Relaxed structures: Ti2Co2Ni2GaAl

One point defect at a time was put into Ti2Co2Ni2GaAl: Al vacancy; Co-on-Ti antisite (site 2 of 2). The perfect cell has 32 atoms. Its lattice was held, and the atoms relaxed.

A neutral Al vacancy in Ti2Co2Ni2GaAl (P-4m2), 32-atom cell, spin-polarized, relaxed in r2SCAN:
{"group": "I-4m2", "cell": {"a": 8.267, "c": 11.72}, "sites": [["Al", "2b", 0, 0, 0.5], ["Al", "4f", 0, 0.5, 0.0001], ["Co", "8i", 0, 0.2477, 0.8769], ["Co", "8i", 0, 0.2485, 0.3762], ["Ga", "8h", 0.2499, 0.2501, 0.25], ["Ni", "8i", 0, 0.2485, 0.6232], ["Ni", "8i", 0, 0.2496, 0.1237], ["Ti", "2c", 0, 0.5, 0.25], ["Ti", "2d", 0, 0.5, 0.75], ["Ti", "4e", 0, 0, 0.2469], ["Ti", "8g", 0.2469, 0.2469, 0]]}

A neutral Al vacancy in Ti2Co2Ni2GaAl (P-4m2), 32-atom cell, spin-polarized, relaxed in PBEsol:
{"group": "I-4m2", "cell": {"a": 8.152, "c": 11.669}, "sites": [["Al", "2c", 0, 0.5, 0.25], ["Al", "4e", 0, 0, 0.2503], ["Co", "8i", 0, 0.25, 0.1263], ["Co", "8i", 0, 0.252, 0.6266], ["Ga", "8g", 0.2497, 0.2497, 0.5], ["Ni", "8i", 0, 0.2522, 0.3728], ["Ni", "8i", 0, 0.2527, 0.8734], ["Ti", "2a", 0, 0, 0], ["Ti", "2b", 0, 0, 0.5], ["Ti", "4f", 0, 0.5, 0.5027], ["Ti", "8h", 0.2463, 0.2537, 0.75]]}

A neutral Co-on-Ti antisite (site 2 of 2) in Ti2Co2Ni2GaAl (P-4m2), 32-atom cell, spin-polarized, relaxed in PBEsol:
{"group": "I-4m2", "cell": {"a": 8.152, "c": 11.669}, "sites": [["Al", "8h", 0.2457, 0.2543, 0.25], ["Co", "2c", 0, 0.5, 0.25], ["Co", "8i", 0, 0.2515, 0.8721], ["Co", "8i", 0, 0.2574, 0.3725], ["Ga", "2a", 0, 0, 0], ["Ga", "2b", 0, 0, 0.5], ["Ga", "4f", 0, 0.5, 0.5001], ["Ni", "8i", 0, 0.2502, 0.1239], ["Ni", "8i", 0, 0.251, 0.6276], ["Ti", "2d", 0, 0.5, 0.75], ["Ti", "4e", 0, 0, 0.2498], ["Ti", "8g", 0.2498, 0.2498, 0.5]]}
